Relaxed structures: Ti2Au3

In Ti2Au3, every Au atom was replaced by Ni or Pt. Each began in the structure of Ti2Au3, and the atoms and the lattice relaxed within its symmetry.

Ti2Au3 (C2/m), spin-polarized, relaxed in HSEsol:
{"group": "C2/m", "cell": {"a": 9.043, "b": 4.006, "c": 6.37, "beta": 134.59}, "sites": [["Au", "2a", 0, 0, 0], ["Au", "4i", 0.0909, 0.5, 0.79], ["Ti", "4i", 0.2048, 0, 0.6102]]}

Ti2Ni3 (C2/m), held on the lattice of Ti2Au3, relaxed in r2SCAN:
{"group": "C2/m", "cell": {"a": 9.111, "b": 4.029, "c": 6.475, "beta": 134.65}, "sites": [["Ni", "2a", 0, 0, 0], ["Ni", "4i", 0.0204, 0.5, 0.3187], ["Ti", "4i", 0.2394, 0, 0.7938]]}

Ti2Ni3 (C2/m), held on the lattice of Ti2Au3, relaxed in PBEsol:
{"group": "C2/m", "cell": {"a": 8.988, "b": 3.979, "c": 6.392, "beta": 134.14}, "sites": [["Ni", "2a", 0, 0, 0], ["Ni", "4i", 0.2026, 0, 0.6646], ["Ti", "4i", 0.0587, 0.5, 0.7953]]}

Ti2Ni3 (C2/m), held on the lattice of Ti2Au3, relaxed in HSEsol:
{"group": "C2/m", "cell": {"a": 9.044, "b": 4.005, "c": 6.371, "beta": 134.59}, "sites": [["Ni", "2a", 0, 0, 0], ["Ni", "4i", 0.0148, 0.5, 0.7188], ["Ti", "4i", 0.2444, 0, 0.6955]]}
